Relaxed structures: FeTaTe3

In FeTaTe3, the spins of the Fe atoms were started parallel, alternating in sign from one plane of Fe to the next, or absent. The atoms, the lattice and the sizes of the moments relaxed in each state.

FeTaTe3 (P21/m), spins ferromagnetic, relaxed in rev-vdW-DF2 (VASP):
{"group": "P2_1/m", "cell": {"a": 7.489, "b": 3.556, "c": 10.032, "beta": 109.97}, "sites": [["Fe", "2e", 0.39, 0.75, 0.412], ["Ta", "2e", 0.174, 0.25, 0.2043], ["Te", "2e", 0.0249, 0.75, 0.3465], ["Te", "2e", 0.2164, 0.75, 0.9946], ["Te", "2e", 0.4309, 0.75, 0.6798]]}

FeTaTe3 (P21/m), spins alternating (010) planes, relaxed in rev-vdW-DF2 (VASP):
{"group": "P2_1/m", "cell": {"a": 7.518, "b": 3.576, "c": 10.062, "beta": 109.75}, "sites": [["Fe", "2e", 0.3751, 0.25, 0.9055], ["Ta", "2e", 0.1641, 0.75, 0.7002], ["Te", "2e", 0.0151, 0.25, 0.8423], ["Te", "2e", 0.2209, 0.25, 0.4973], ["Te", "2e", 0.4372, 0.25, 0.1721]]}

FeTaTe3 (P21/m), no spin, relaxed in rev-vdW-DF2 (VASP):
{"group": "P2_1/m", "cell": {"a": 7.434, "b": 3.547, "c": 10.119, "beta": 109.9}, "sites": [["Fe", "2e", 0.3705, 0.75, 0.3992], ["Ta", "2e", 0.1629, 0.25, 0.2004], ["Te", "2e", 0.0091, 0.75, 0.3399], ["Te", "2e", 0.225, 0.75, 0.9993], ["Te", "2e", 0.4321, 0.75, 0.6585]]}
